Trigonal Al2WO6 from first principles

The starting structure is a calculated one, made by putting other elements into a structure from the Materials Project or the Crystallography Open Database and relaxing it with the learned potential PET-OMat.

Method
Structure relaxed by HSE06 in the program VASP. Also run on that structure: RPA@r2SCAN (VASP). Relaxed separately: r2SCAN (VASP).

Computing times, on virtual CPUs of a shared Intel Xeon server
Method | k-points | One run
HSE06 (VASP) | 4×4×4 | not given
r2SCAN (VASP) | 6×6×6 | not given
TPSS (Quantum ESPRESSO) | 6×6×6 | 4.3 min on 4 CPUs
TASK (GPAW) | 6×6×6 | not given
PBEsol0 (VASP) | 3×3×3 | not given
RPA@r2SCAN (VASP) | n/a | not given
HSE06+BSE (VASP) | 8×8×8 | not given
One run is the wall time to compute the 9-atom cell from scratch, at fixed geometry with those k-points, plus any analysis of its bands, orbitals and charges, which differs between methods. Semilocal runs correct the energies, forces and stresses of HSE06 (VASP) for a coarse k-mesh, and a single run's time leaves them out. The time of a method with +BSE in its name includes its semilocal bands and screening, but not the run whose gap it borrows. The RPA's time for a cell covers about twenty starts of its program, on the primitive cell and several k-meshes, which count as one run.

Spin-orbit coupling is left out of the properties listed below, though the crystal holds W. The RPA's numerical error is about 5 meV per atom in a crystal with a clear gap and 15 in one without, or at times three times that, so it doesn't resolve smaller differences. The HSE06 k-mesh is coarse, which can put its gap about 0.05 eV off.

Structure
The crystal is trigonal (P-31m). Its primitive cell in POSCAR format:
Al2WO6
1.0
4.7491 0 0
-2.3746 4.1129 0
0 0 4.2706
O Al W
6 2 1
Direct
0.3304 0 0.2406
0.6696 0 0.7594
0 0.3304 0.2406
0 0.6696 0.7594
0.6696 0.6696 0.2406
0.3304 0.3304 0.7594
0.3333 0.6667 0
0.6667 0.3333 0
0 0 0.5

Al has 6 O at 1.89 Å; W has 6 O at 1.92 Å.

Properties
Property | HSE06 | r2SCAN | RPA@r2SCAN
Band gap (eV) | 3.85 | 2.78 | n/a
Formation energy (eV/atom) | −2.663 | −2.875 | −2.805
Volume per atom (Å³) | 9.27 | 9.32 | n/a
Harmonic-mean electron mass (m_e) | n/a | 1.729 | n/a
Harmonic-mean hole mass (m_e) | n/a | 0.82 | n/a

In HSE06 the gap is indirect; the valence edge is mainly O p. Excitons were added by the Bethe-Salpeter equation (HSE06+BSE, in VASP), on r2SCAN bands moved rigidly to the gap of HSE06. In tests, such excitons' binding energies lay 10 to 90% above those of published calculations. The ions are held still. In a polar crystal their screening weakens the real binding, at times severalfold if it is well under 1 eV. The equation's k-mesh and limited bands can put its refractive index 5% off, or 10% near the absorption edge. HSE06's gap is often 1 to 3 eV too narrow in a wide-gap crystal, and about 1 eV in a thin film, which puts the excitons too low by as much, and an index up to 15% too high. In HSE06+BSE, the lowest direct exciton's binding energy is 1.01 eV, the lowest bright exciton's energy is 3.52 eV and the mean refractive index at 589 nm is 2.32. The binding energy counts from the smallest direct gap, and that exciton is dark or weak.

Stability
At 0 K, PBEsol in the program VASP finds no imaginary vibration at the zone centre.